Relaxed structures: K2ClBr

Films of K2ClBr with (11-20) faces were cut to different thicknesses. Each has the bulk's composition, and bare surfaces. Indices refer to the conventional cell of the ordered crystal (R-3m). On the cubic axes of the simpler crystal in which Cl and Br aren't told apart, (11-20) is of the type {110}. The in-plane lattice was held at the bulk's, and all atoms relaxed.

The (11-20) surface of K2ClBr (R-3m), 4.6 Å film, relaxed in PBE (GPAW):
8
Lattice="7.994 0 0 -2.654 7.5237 0 0 0 15.3031" pbc="T T F"
Br 3.997 0 6.393
K 1.26 1.949 6.725
Cl -1.327 3.762 6.688
K 4.08 5.575 6.725
Cl 0 0 8.615
K 5.407 1.813 8.578
K -0.067 5.711 8.578
Br 2.67 3.762 8.91

The (11-20) surface of K2ClBr (R-3m), 6.9 Å film, relaxed in PBE (GPAW):
12
Lattice="7.994 0 0 -2.654 7.5237 0 0 0 17.6061" pbc="T T F"
Br 3.997 0 6.422
K 1.203 1.904 6.615
Cl -1.327 3.762 6.647
K 4.137 5.62 6.615
Cl 0 0 8.803
K 5.378 1.86 8.803
Br 2.67 3.762 8.803
K -0.038 5.663 8.803
K 1.203 1.904 10.991
Cl -1.327 3.762 10.959
K 4.137 5.62 10.991
Br 3.997 0 11.184

The (11-20) surface of K2ClBr (R-3m), 9.2 Å film, relaxed in PBE (GPAW):
16
Lattice="7.994 0 0 -2.654 7.5237 0 0 0 19.9092" pbc="T T F"
Br 3.997 0 6.399
K 1.225 1.896 6.642
Cl -1.327 3.762 6.629
K 4.115 5.628 6.642
K 5.402 1.87 8.694
K -0.062 5.654 8.694
Cl 0 0 8.756
Br 2.67 3.762 8.801
Br 3.997 0 11.108
K 1.265 1.892 11.215
Cl -1.327 3.762 11.153
K 4.075 5.632 11.215
Cl 0 0 13.28
K 5.442 1.866 13.267
K -0.102 5.658 13.267
Br 2.67 3.762 13.51
